Relaxed structures: Zr3Si3N8

In Zr3Si3N8, every Zr atom was replaced by Ti, Hf or Pb. Each began in the structure of Zr3Si3N8, and the atoms and the lattice relaxed within its symmetry.

Ti3Si3N8 (P-6), relaxed in PBE (GPAW):
{"group": "P-6", "cell": {"a": 8.093, "c": 3.058}, "sites": [["N", "1c", "1/3", "2/3", 0], ["N", "1f", "2/3", "1/3", 0.5], ["N", "3j", 0.315, 0.3061, 0], ["N", "3k", 0.0442, 0.3492, 0.5], ["Si", "3j", 0.1769, 0.4182, 0], ["Ti", "3k", 0.3978, 0.2299, 0.5]]}

Ti3Si3N8 (P-6), held on the lattice of Zr3Si3N8, relaxed in PBE (GPAW):
{"group": "P-6", "cell": {"a": 8.399, "c": 3.173}, "sites": [["N", "1c", "1/3", "2/3", 0], ["N", "1f", "2/3", "1/3", 0.5], ["N", "3j", 0.3225, 0.3044, 0], ["N", "3k", 0.0531, 0.3463, 0.5], ["Si", "3j", 0.1865, 0.4173, 0], ["Ti", "3k", 0.3978, 0.2233, 0.5]]}
